Crystal record: Mn2PtB2 (Cmmm)

This crystal was built from Mn2CoB2 (Cmmm) by replacing Co by Rh, then replacing Rh by Pt.

Method
Structure relaxed by r2SCAN in our DFT code. Relaxed separately: the hybrid HSE06 (our DFT code), PBEsol (our DFT code) and the machine-learned potential MACE-MPA-0.

Computing times, on virtual CPUs of a shared AMD EPYC server
Method | k-points | One run
r2SCAN (our DFT code) | 13×13×13 | 2.4 min on 1 CPU
PBEsol (our DFT code) | 13×13×13 | 77 s on 1 CPU
LAK (VASP) | 13×13×13 | not given
mBEEF (VASP) | 13×13×13 | not given
HSE06 (our DFT code) | 11×11×11 | 92 s on 12 CPUs
MACE-MPA-0 | n/a | under 1 s on 1 CPU
PBEsol+DMFT (w2dynamics) | 14×12×14 | not given
One run is the wall time to compute the 5-atom cell from scratch, at fixed geometry with those k-points, plus any analysis of its bands, orbitals and charges, which differs between methods. DMFT's k-points and times are for primitive cells, which can have fewer atoms, and one run covers its bands and all the iterations of its loop.

r2SCAN tends to overstate a metal's moments. The formation energy's elemental references include antiferromagnetic fcc Mn. HSE06 tends to make a metal's bands too wide and its moments too large, so a GGA is often nearer to measurement. The density of states is a broadened average over interpolated bands, and can be 20% or more from the value at the Fermi level itself. The spins were started parallel, and another order may lie lower.

Properties
Property | r2SCAN | HSE06 | PBEsol | MACE-MPA-0
Formation energy (eV/atom) | −0.445 | −0.379 | −0.401 | −0.425
Spin moment per atom (μB) | 1.38 | 1.67 | 0.78 | n/a
Volume per atom (Å³) | 10.50 | 11.28 | 9.64 | 9.73
Bulk modulus (GPa) | n/a | n/a | 255 | 192
Density of states at E_F (states/eV per atom) | 0.42 | 0.21 | 0.79 | n/a
Shear modulus (GPa) | n/a | n/a | 99 | 126

It has no band gap in r2SCAN. It has none in HSE06 either. RPA@PBEsol in the program VASP has no result, as its orbitals don't keep the cell's spin state. Dynamical mean-field theory (PBEsol+DMFT in w2dynamics; U = 6 eV and J = 0.76 eV on Mn d) describes the paramagnet at 600 K. Such results depend on U and J. The paramagnet is a bad metal, in which d electrons of Mn scatter too strongly to form quasiparticles, so it has no mass enhancement. It has unscreened d moments of up to 2.6 μB.

Stability
At 0 K, r2SCAN finds no imaginary vibration at the zone centre.

Structure
data_Mn2PtB2
_symmetry_space_group_name_H-M 'Cmmm'
_symmetry_Int_Tables_number 65
_cell_length_a 2.962
_cell_length_b 10.987
_cell_length_c 3.226
_cell_angle_alpha 90
_cell_angle_beta 90
_cell_angle_gamma 90
loop_
_atom_site_label
_atom_site_fract_x
_atom_site_fract_y
_atom_site_fract_z
B1 0 0.2934 0.5
Mn1 0 0.1473 0
Pt1 0 0.5 0.5